Relaxed structures: Zr2AlN

One point defect at a time was put into Zr2AlN: Zr vacancy; Al-on-Zr antisite. The perfect cell has 52 atoms. Its lattice was held, and the atoms relaxed.

Zr2AlN (R-3m), relaxed in r2SCAN:
{"group": "R-3m", "cell": {"a": 3.237, "c": 21.71}, "sites": [["Al", "3a", 0, 0, 0], ["N", "3b", 0, 0, 0.5], ["Zr", "6c", 0, 0, 0.2259]]}

Zr2AlN (R-3m), relaxed in r2SCAN+SOC:
{"group": "R-3m", "cell": {"a": 3.236, "c": 21.71}, "sites": [["Al", "3a", 0, 0, 0], ["N", "3b", 0, 0, 0.5], ["Zr", "6c", 0, 0, 0.2259]]}

A neutral Zr vacancy in Zr2AlN (R-3m), 52-atom cell, relaxed in r2SCAN:
{"group": "R3", "cell": {"a": 11.67, "c": 21.71}, "sites": [["Al", "3a", 0, 0, 0.998], ["Al", "9b", 0.0289, 0.5973, 0.6666], ["Al", "9b", 0.0601, 0.1753, 0.3333], ["Al", "9b", 0.1099, 0.3572, 0.6665], ["Al", "9b", 0.1761, 0.1275, 0.6678], ["N", "3a", 0, 0, 0.4993], ["N", "9b", 0.0244, 0.5875, 0.1655], ["N", "9b", 0.0525, 0.1881, 0.836], ["N", "9b", 0.1012, 0.3582, 0.1664], ["N", "9b", 0.1808, 0.1278, 0.166], ["Zr", "3a", 0, 0, 0.2237], ["Zr", "9b", 0.0257, 0.5917, 0.8911], ["Zr", "9b", 0.0304, 0.5892, 0.4428], ["Zr", "9b", 0.0511, 0.1795, 0.559], ["Zr", "9b", 0.0519, 0.1797, 0.1068], ["Zr", "9b", 0.1028, 0.3639, 0.8956], ["Zr", "9b", 0.104, 0.3635, 0.4412], ["Zr", "9b", 0.1757, 0.1255, 0.8892], ["Zr", "9b", 0.1809, 0.1281, 0.441]]}

A neutral Zr vacancy in Zr2AlN (R-3m), 52-atom cell, relaxed in PBEsol:
{"group": "R3", "cell": {"a": 11.578, "c": 21.626}, "sites": [["Al", "3a", 0, 0, 0.9983], ["Al", "9b", 0.0287, 0.594, 0.6664], ["Al", "9b", 0.0579, 0.1772, 0.3336], ["Al", "9b", 0.1071, 0.3579, 0.6664], ["Al", "9b", 0.1751, 0.1256, 0.6678], ["N", "3a", 0, 0, 0.4995], ["N", "9b", 0.0242, 0.5878, 0.1657], ["N", "9b", 0.0527, 0.187, 0.8356], ["N", "9b", 0.1017, 0.3584, 0.1664], ["N", "9b", 0.1806, 0.128, 0.1661], ["Zr", "3a", 0, 0, 0.2241], ["Zr", "9b", 0.0257, 0.5917, 0.891], ["Zr", "9b", 0.0301, 0.5892, 0.4427], ["Zr", "9b", 0.0512, 0.1796, 0.5585], ["Zr", "9b", 0.0517, 0.1795, 0.1075], ["Zr", "9b", 0.1031, 0.3643, 0.8943], ["Zr", "9b", 0.1039, 0.3634, 0.442], ["Zr", "9b", 0.176, 0.1258, 0.889], ["Zr", "9b", 0.1807, 0.1284, 0.4415]]}

A neutral Zr vacancy in Zr2AlN (R-3m), 52-atom cell, relaxed in r2SCAN+SOC:
{"group": "R3", "cell": {"a": 11.669, "c": 21.71}, "sites": [["Al", "3a", 0, 0, 0.998], ["Al", "9b", 0.0287, 0.5974, 0.6666], ["Al", "9b", 0.0602, 0.1752, 0.3333], ["Al", "9b", 0.1098, 0.357, 0.6665], ["Al", "9b", 0.1762, 0.1277, 0.6677], ["N", "3a", 0, 0, 0.4993], ["N", "9b", 0.0243, 0.5875, 0.1655], ["N", "9b", 0.0525, 0.1881, 0.8361], ["N", "9b", 0.1012, 0.3582, 0.1664], ["N", "9b", 0.1807, 0.1278, 0.166], ["Zr", "3a", 0, 0, 0.2236], ["Zr", "9b", 0.0258, 0.5917, 0.8911], ["Zr", "9b", 0.0304, 0.5891, 0.4428], ["Zr", "9b", 0.0511, 0.1795, 0.559], ["Zr", "9b", 0.0519, 0.1797, 0.1068], ["Zr", "9b", 0.1028, 0.364, 0.8956], ["Zr", "9b", 0.104, 0.3635, 0.4412], ["Zr", "9b", 0.1757, 0.1255, 0.8893], ["Zr", "9b", 0.1809, 0.1282, 0.441]]}

A neutral Al-on-Zr antisite in Zr2AlN (R-3m), 52-atom cell, relaxed in r2SCAN:
{"group": "R3", "cell": {"a": 11.67, "c": 21.71}, "sites": [["Al", "3a", 0, 0, 0.0001], ["Al", "3a", 0, 0, 0.7806], ["Al", "9b", 0.0254, 0.5865, 0.6666], ["Al", "9b", 0.0488, 0.1802, 0.3334], ["Al", "9b", 0.0968, 0.3551, 0.6664], ["Al", "9b", 0.1685, 0.118, 0.668], ["N", "3a", 0, 0, 0.5001], ["N", "9b", 0.0249, 0.5899, 0.1663], ["N", "9b", 0.0491, 0.1708, 0.8316], ["N", "9b", 0.1028, 0.3599, 0.1661], ["N", "9b", 0.18, 0.1297, 0.1659], ["Zr", "3a", 0, 0, 0.2254], ["Zr", "9b", 0.0253, 0.5894, 0.8922], ["Zr", "9b", 0.0291, 0.5903, 0.4403], ["Zr", "9b", 0.0506, 0.1794, 0.1072], ["Zr", "9b", 0.052, 0.1797, 0.5597], ["Zr", "9b", 0.1027, 0.359, 0.8915], ["Zr", "9b", 0.1057, 0.3625, 0.4417], ["Zr", "9b", 0.18, 0.1286, 0.441], ["Zr", "9b", 0.1803, 0.1287, 0.8932]]}

A neutral Al-on-Zr antisite in Zr2AlN (R-3m), 52-atom cell, relaxed in PBEsol:
{"group": "R3", "cell": {"a": 11.578, "c": 21.626}, "sites": [["Al", "3a", 0, 0, 0.7795], ["Al", "3a", 0, 0, 0.9998], ["Al", "9b", 0.0251, 0.589, 0.6666], ["Al", "9b", 0.0504, 0.1802, 0.3335], ["Al", "9b", 0.0987, 0.355, 0.6665], ["Al", "9b", 0.1715, 0.1214, 0.6675], ["N", "3a", 0, 0, 0.5001], ["N", "9b", 0.0254, 0.5899, 0.1665], ["N", "9b", 0.0493, 0.1722, 0.8322], ["N", "9b", 0.1023, 0.3596, 0.1662], ["N", "9b", 0.1799, 0.1292, 0.1659], ["Zr", "3a", 0, 0, 0.2248], ["Zr", "9b", 0.0257, 0.5895, 0.8914], ["Zr", "9b", 0.0293, 0.5904, 0.4414], ["Zr", "9b", 0.0508, 0.1795, 0.1074], ["Zr", "9b", 0.0517, 0.1796, 0.5591], ["Zr", "9b", 0.1029, 0.3592, 0.8915], ["Zr", "9b", 0.1058, 0.3626, 0.4421], ["Zr", "9b", 0.18, 0.1284, 0.4415], ["Zr", "9b", 0.1802, 0.1286, 0.8926]]}

A neutral Al-on-Zr antisite in Zr2AlN (R-3m), 52-atom cell, relaxed in r2SCAN+SOC:
{"group": "R3", "cell": {"a": 11.669, "c": 21.71}, "sites": [["Al", "3a", 0, 0, 0.0001], ["Al", "3a", 0, 0, 0.7806], ["Al", "9b", 0.0253, 0.5862, 0.6665], ["Al", "9b", 0.0486, 0.18, 0.3334], ["Al", "9b", 0.0967, 0.3552, 0.6664], ["Al", "9b", 0.1685, 0.1178, 0.668], ["N", "3a", 0, 0, 0.5001], ["N", "9b", 0.0249, 0.59, 0.1663], ["N", "9b", 0.0491, 0.1708, 0.8316], ["N", "9b", 0.1028, 0.3599, 0.1661], ["N", "9b", 0.18, 0.1297, 0.1659], ["Zr", "3a", 0, 0, 0.2254], ["Zr", "9b", 0.0253, 0.5894, 0.8923], ["Zr", "9b", 0.0292, 0.5903, 0.4403], ["Zr", "9b", 0.0506, 0.1794, 0.1072], ["Zr", "9b", 0.052, 0.1797, 0.5597], ["Zr", "9b", 0.1027, 0.359, 0.8914], ["Zr", "9b", 0.1057, 0.3625, 0.4417], ["Zr", "9b", 0.18, 0.1287, 0.441], ["Zr", "9b", 0.1804, 0.1287, 0.8932]]}
